Hexagonal CsAsO2 from first principles

This crystal was built from CsInO2 (P63/mmc) by replacing In by As.

VASP relaxed the cell in PBEsol, with PBE PAW potentials (O, As, Cs_sv), a 520 eV cutoff, Gaussian smearing of 0.1 eV. A copy was also relaxed with the machine-learned potential MACE-MPA-0.

Computing times, on virtual CPUs of a shared server
Method | k-points | One run
PBEsol (VASP) | 9×9×2 | 68 s on 1 CPU
MACE-MPA-0 | n/a | under 1 s on 1 CPU
One run is the wall time to compute the 8-atom cell from scratch, at fixed geometry with those k-points, plus any analysis of its bands, orbitals and charges, which differs between methods.

A machine-learned potential finds that this structure, once disturbed, distorts and gains at least 554 meV per atom.

Method | Formation energy (eV/atom) | Volume per atom (Å³) | Bulk modulus (GPa)
PBEsol | −0.983 | 16.45 | n/a
MACE-MPA-0 | −0.968 | 17.30 | 69

It has no band gap in PBEsol.

At 0 K, MACE-MPA-0 finds it unstable, with imaginary vibration at the zone centre (down to 241i cm⁻¹).

data_CsAsO2
_symmetry_space_group_name_H-M 'P63/mmc'
_symmetry_Int_Tables_number 194
_cell_length_a 3.405
_cell_length_b 3.405
_cell_length_c 13.102
_cell_angle_alpha 90
_cell_angle_beta 90
_cell_angle_gamma 120
loop_
_atom_site_label
_atom_site_fract_x
_atom_site_fract_y
_atom_site_fract_z
O1 0.6667 0.3333 0.0828
As1 0 0 0
Cs1 0.3333 0.6667 0.25

Cs has 6 O at 2.94 Å; As has 6 O at 2.25 Å.